Relaxed structures: Zr2SeTe3

Biaxial strain was applied to Zr2SeTe3 in the (0001) plane. Positive strain is tensile. The atoms and the rest of the lattice relaxed, so that the only stress is the imposed one.

Zr2SeTe3 (P3m1), relaxed in rev-vdW-DF2 (VASP):
{"group": "P3m1", "cell": {"a": 3.853, "c": 13.575}, "sites": [["Se", "1b", "1/3", "2/3", 0.3789], ["Te", "1b", "1/3", "2/3", 0.1218], ["Te", "1c", "2/3", "1/3", 0.6069], ["Te", "1c", "2/3", "1/3", 0.8829], ["Zr", "1b", "1/3", "2/3", 0.7449], ["Zr", "1c", "2/3", "1/3", 0.2647]]}

Zr2SeTe3 (P3m1), relaxed in LDA (GPAW):
{"group": "P3m1", "cell": {"a": 3.776, "c": 13.125}, "sites": [["Se", "1b", "1/3", "2/3", 0.3815], ["Te", "1b", "1/3", "2/3", 0.1199], ["Te", "1c", "2/3", "1/3", 0.6037], ["Te", "1c", "2/3", "1/3", 0.8848], ["Zr", "1b", "1/3", "2/3", 0.7442], ["Zr", "1c", "2/3", "1/3", 0.2659]]}

Zr2SeTe3 (P3m1), relaxed in r2SCAN+rVV10 (VASP):
{"group": "P3m1", "cell": {"a": 3.878, "c": 13.734}, "sites": [["Se", "1b", "1/3", "2/3", 0.3764], ["Te", "1b", "1/3", "2/3", 0.1243], ["Te", "1c", "2/3", "1/3", 0.6097], ["Te", "1c", "2/3", "1/3", 0.8803], ["Zr", "1b", "1/3", "2/3", 0.745], ["Zr", "1c", "2/3", "1/3", 0.2644]]}

Zr2SeTe3 (P3m1), -0.5% biaxial strain in the (0001) plane, relaxed in rev-vdW-DF2 (VASP):
{"group": "P3m1", "cell": {"a": 3.834, "c": 13.616}, "sites": [["Se", "1b", "1/3", "2/3", 0.3789], ["Te", "1b", "1/3", "2/3", 0.1216], ["Te", "1c", "2/3", "1/3", 0.607], ["Te", "1c", "2/3", "1/3", 0.8831], ["Zr", "1b", "1/3", "2/3", 0.745], ["Zr", "1c", "2/3", "1/3", 0.2645]]}

Zr2SeTe3 (P3m1), -0.5% biaxial strain in the (0001) plane, relaxed in LDA (CP2K):
{"group": "P3m1", "cell": {"a": 3.783, "c": 13.404}, "sites": [["Se", "1b", "1/3", "2/3", 0.3796], ["Te", "1b", "1/3", "2/3", 0.1221], ["Te", "1c", "2/3", "1/3", 0.6059], ["Te", "1c", "2/3", "1/3", 0.8826], ["Zr", "1b", "1/3", "2/3", 0.7443], ["Zr", "1c", "2/3", "1/3", 0.2655]]}

Zr2SeTe3 (P3m1), +0.5% biaxial strain in the (0001) plane, relaxed in rev-vdW-DF2 (VASP):
{"group": "P3m1", "cell": {"a": 3.873, "c": 13.536}, "sites": [["Se", "1b", "1/3", "2/3", 0.3788], ["Te", "1b", "1/3", "2/3", 0.1219], ["Te", "1c", "2/3", "1/3", 0.6069], ["Te", "1c", "2/3", "1/3", 0.8827], ["Zr", "1b", "1/3", "2/3", 0.7448], ["Zr", "1c", "2/3", "1/3", 0.2649]]}

Zr2SeTe3 (P3m1), +0.5% biaxial strain in the (0001) plane, relaxed in LDA (CP2K):
{"group": "P3m1", "cell": {"a": 3.821, "c": 13.304}, "sites": [["Se", "1b", "1/3", "2/3", 0.3797], ["Te", "1b", "1/3", "2/3", 0.1224], ["Te", "1c", "2/3", "1/3", 0.6056], ["Te", "1c", "2/3", "1/3", 0.8823], ["Zr", "1b", "1/3", "2/3", 0.744], ["Zr", "1c", "2/3", "1/3", 0.2661]]}

Zr2SeTe3 (P3m1), +1% biaxial strain in the (0001) plane, relaxed in rev-vdW-DF2 (VASP) (doubtful):
{"group": "P3m1", "cell": {"a": 3.892, "c": 13.5}, "sites": [["Se", "1b", "1/3", "2/3", 0.3786], ["Te", "1b", "1/3", "2/3", 0.122], ["Te", "1c", "2/3", "1/3", 0.607], ["Te", "1c", "2/3", "1/3", 0.8826], ["Zr", "1b", "1/3", "2/3", 0.7448], ["Zr", "1c", "2/3", "1/3", 0.2651]]}

Zr2SeTe3 (P3m1), +1% biaxial strain in the (0001) plane, relaxed in LDA (GPAW):
{"group": "P3m1", "cell": {"a": 3.814, "c": 13.034}, "sites": [["Se", "1b", "1/3", "2/3", 0.3815], ["Te", "1b", "1/3", "2/3", 0.1203], ["Te", "1c", "2/3", "1/3", 0.6033], ["Te", "1c", "2/3", "1/3", 0.8843], ["Zr", "1b", "1/3", "2/3", 0.7439], ["Zr", "1c", "2/3", "1/3", 0.2666]]}

Zr2SeTe3 (P3m1), +1% biaxial strain in the (0001) plane, relaxed in r2SCAN+rVV10 (VASP):
{"group": "P3m1", "cell": {"a": 3.916, "c": 13.662}, "sites": [["Se", "1b", "1/3", "2/3", 0.3762], ["Te", "1b", "1/3", "2/3", 0.1245], ["Te", "1c", "2/3", "1/3", 0.6097], ["Te", "1c", "2/3", "1/3", 0.88], ["Zr", "1b", "1/3", "2/3", 0.7449], ["Zr", "1c", "2/3", "1/3", 0.2647]]}

Zr2SeTe3 (P3m1), +1% biaxial strain in the (0001) plane, other dimensions held, relaxed in rev-vdW-DF2 (VASP):
{"group": "P3m1", "cell": {"a": 3.892, "c": 13.577}, "sites": [["Se", "1b", "1/3", "2/3", 0.378], ["Te", "1b", "1/3", "2/3", 0.1226], ["Te", "1c", "2/3", "1/3", 0.6076], ["Te", "1c", "2/3", "1/3", 0.882], ["Zr", "1b", "1/3", "2/3", 0.7448], ["Zr", "1c", "2/3", "1/3", 0.265]]}

Zr2SeTe3 (P3m1), +1% biaxial strain in the (0001) plane, other dimensions held, relaxed in LDA (CP2K):
{"group": "P3m1", "cell": {"a": 3.84, "c": 13.352}, "sites": [["Se", "1b", "1/3", "2/3", 0.3789], ["Te", "1b", "1/3", "2/3", 0.1231], ["Te", "1c", "2/3", "1/3", 0.6064], ["Te", "1c", "2/3", "1/3", 0.8815], ["Zr", "1b", "1/3", "2/3", 0.744], ["Zr", "1c", "2/3", "1/3", 0.2661]]}
